Crystal record: Ni10SiGe (P-1)

This crystal was built from Ni5Si (C2/m) by replacing 50% of the Si by Ge in an ordered pattern.

VASP relaxed the cell in PBEsol, with PBE PAW potentials (Si, Ni, Ge_d), a 500 eV cutoff, Gaussian smearing of 0.1 eV. That geometry also served for r2SCAN (VASP). A copy was also relaxed with the machine-learned potential SevenNet-l3i5.

Computing times, on virtual CPUs of a shared Intel Xeon server
Method | k-points | One run
PBEsol (VASP) | 8×6×6 | 5.2 min on 16 CPUs
r2SCAN (VASP) | 8×6×6 | 9.8 min on 16 CPUs
r2SCAN-L (VASP) | 8×6×6 | 5.8 min on 16 CPUs
SevenNet-l3i5 | n/a | 1.1 s on 1 CPU
One run is the wall time to compute the 12-atom cell from scratch, at fixed geometry with those k-points, plus any analysis of its bands, orbitals and charges, which differs between methods.

The density of states is a broadened average over interpolated bands, and can be 20% or more from the value at the Fermi level itself. The spins were started parallel, and another order may lie lower.

Formation energy (eV/atom): PBEsol gives −0.264, SevenNet-l3i5 gives −0.233
Spin moment per atom (μB): PBEsol gives 0.06, r2SCAN gives 0.27
Volume per atom (Å³): PBEsol gives 10.55, SevenNet-l3i5 gives 10.99
Bulk modulus (GPa): SevenNet-l3i5 gives 206
Density of states within 0.4 eV of E_F (states/eV per atom): PBEsol gives 1.34, r2SCAN gives 0.95

It has no band gap in PBEsol, and the states at the Fermi level are mainly Ni d.

At 0 K, SevenNet-l3i5 finds no imaginary vibration in a supercell of 24 atoms.

The crystal is triclinic (P-1). Its primitive cell in fractional coordinates:
a, b, c = 4.218, 5.543, 6.041 Å; α, β, γ = 68.5°, 88.56°, 75.12°
Ge 0.75 0.25 0.25
Si 0.25 0.75 0.75
Ni 0.0014 0.9982 0.9971
Ni 0.4986 0.5018 0.5029
Ni 0.1651 0.5036 0.1648
Ni 0.6654 0.9971 0.6698
Ni 0.8346 0.5029 0.8302
Ni 0.3349 0.9964 0.3352
Ni 0.4166 0.2533 0.9138
Ni 0.9213 0.7474 0.4176
Ni 0.5787 0.7526 0.0824
Ni 0.0834 0.2467 0.5862